Relaxed structures: BaTaS3

Films of BaTaS3 with (10-10) faces were cut to different thicknesses. Each has the bulk's composition, and bare surfaces. The in-plane lattice was held at the bulk's, and all atoms relaxed.

The (10-10) surface of BaTaS3 (P63/mmc), 11.8 Å film, relaxed in PBEsol (VASP):
20
Lattice="6.8047 0 0 0 5.6482 0 0 0 22.9529" pbc="T T F"
S 3.402 1.412 6.473
Ba 0 1.412 7.001
S 1.602 4.236 7.508
S 5.203 4.236 7.508
Ta 3.402 2.847 8.456
Ta 3.402 5.625 8.456
S 1.685 1.412 9.571
S 5.119 1.412 9.571
S 3.402 4.236 10.513
Ba 0 4.236 10.551
S 0 1.412 12.44
Ba 3.402 1.412 12.402
S 1.717 4.236 13.382
S 5.088 4.236 13.382
Ta 0 0.023 14.497
Ta 0 2.801 14.497
S 1.801 1.412 15.445
S 5.004 1.412 15.445
Ba 3.402 4.236 15.952
S 0 4.236 16.48

The (10-10) surface of BaTaS3 (P63/mmc), 17.7 Å film, relaxed in PBEsol (VASP):
30
Lattice="6.8047 0 0 0 5.6482 0 0 0 28.8457" pbc="T T F"
S 3.402 1.412 6.472
Ba 0 1.412 6.991
S 1.608 4.236 7.497
S 5.197 4.236 7.497
Ta 3.402 2.846 8.461
Ta 3.402 5.626 8.461
S 1.685 1.412 9.568
S 5.12 1.412 9.568
Ba 0 4.236 10.527
S 3.402 4.236 10.516
S 0 1.412 12.393
Ba 3.402 1.412 12.444
S 1.758 4.236 13.404
S 5.046 4.236 13.404
Ta 0 0 14.423
Ta 0 2.824 14.423
S 1.758 1.412 15.442
S 5.046 1.412 15.442
Ba 3.402 4.236 16.402
S 0 4.236 16.452
Ba 0 1.412 18.318
S 3.402 1.412 18.33
S 1.685 4.236 19.277
S 5.12 4.236 19.277
Ta 3.402 0.022 20.385
Ta 3.402 2.802 20.385
S 1.608 1.412 21.349
S 5.197 1.412 21.349
Ba 0 4.236 21.855
S 3.402 4.236 22.373
